Relaxed structures: HfNbAlC

The Nb and Hf atoms of HfNbAlC were arranged in different patterns on the sites that they share. All patterns used one cell of 16 atoms with 8 of these sites, and the atoms and the lattice relaxed.

HfNbAlC (P-3m1), P-3m1 order with 0% unlike pairs, relaxed in PBE (VASP):
{"group": "P-3m1", "cell": {"a": 3.197, "c": 14.154}, "sites": [["Al", "2d", "1/3", "2/3", 0.2573], ["C", "1a", 0, 0, 0], ["C", "1b", 0, 0, 0.5], ["Hf", "2d", "1/3", "2/3", 0.91], ["Nb", "2d", "1/3", "2/3", 0.585]]}

HfNbAlC (P-6m2), relaxed in PBE (VASP):
{"group": "P-6m2", "cell": {"a": 3.176, "c": 14.232}, "sites": [["Al", "1c", "1/3", "2/3", 0], ["Al", "1f", "2/3", "1/3", 0.5], ["C", "2g", 0, 0, 0.2568], ["Hf", "2i", "2/3", "1/3", 0.1661], ["Nb", "2h", "1/3", "2/3", 0.3435]]}

HfNbAlC (P-3m1), P-3m1 order with 17% unlike pairs, relaxed in PBE (VASP):
{"group": "P-3m1", "cell": {"a": 3.188, "c": 28.333}, "sites": [["Al", "2d", "1/3", "2/3", 0.3715], ["Al", "2d", "1/3", "2/3", 0.8794], ["C", "1a", 0, 0, 0], ["C", "1b", 0, 0, 0.5], ["C", "2c", 0, 0, 0.2425], ["Hf", "2d", "1/3", "2/3", 0.5451], ["Hf", "2d", "1/3", "2/3", 0.7122], ["Nb", "2d", "1/3", "2/3", 0.0427], ["Nb", "2d", "1/3", "2/3", 0.199]]}
